Computed properties of Ti3VNi2Al6 (P2/m)

This crystal was derived from Ti3TaNi2Al6 (P2/m; itself made from TiAl by substitution) by replacing Ta by V.

PBEsol: plane-wave DFT (VASP), gave the structure
PET-OMat-S: machine-learned potential, relaxed for itself
SCAN: meta-GGA DFT (VASP), at the PBEsol geometry

Computing times, on virtual CPUs of a shared server
Method | k-points | One run
PBEsol (VASP) | 4×11×5 | 2.5 min on 4 CPUs
SCAN (VASP) | 4×11×5 | 7.8 min on 12 CPUs
PET-OMat-S | n/a | under 1 s on 1 CPU
One run is the wall time to compute the 12-atom cell from scratch, at fixed geometry with those k-points, plus any analysis of its bands, orbitals and charges, which differs between methods.

The density of states is a broadened average over interpolated bands, and can be 20% or more from the value at the Fermi level itself. The properties listed below are for a state with no moment on Ni.

Method | Formation energy (eV/atom) | Volume per atom (Å³) | Bulk modulus (GPa) | Density of states within 0.4 eV of E_F (states/eV per atom)
PBEsol | −0.435 | 14.15 | n/a | 0.67
PET-OMat-S | −0.433 | 14.51 | 128 | n/a
SCAN | n/a | n/a | n/a | 0.59

It has no band gap in PBEsol, and the states at the Fermi level are mainly Ti d and V d.

At 0 K, PET-OMat-S finds no imaginary vibration in a supercell of 48 atoms.

data_Ti3VNi2Al6
_symmetry_space_group_name_H-M 'P2/m'
_symmetry_Int_Tables_number 10
_cell_length_a 7.125
_cell_length_b 2.856
_cell_length_c 8.857
_cell_angle_alpha 90
_cell_angle_beta 109.6
_cell_angle_gamma 90
loop_
_atom_site_label
_atom_site_fract_x
_atom_site_fract_y
_atom_site_fract_z
Al1 0.8411 0 0.0743
Al2 0.4303 0 0.2271
Al3 0.1375 0 0.3834
Ti1 0.2173 0.5 0.6753
Ti2 0.5 0.5 0.5
Ni1 0.1367 0.5 0.1506
V1 0.5 0.5 0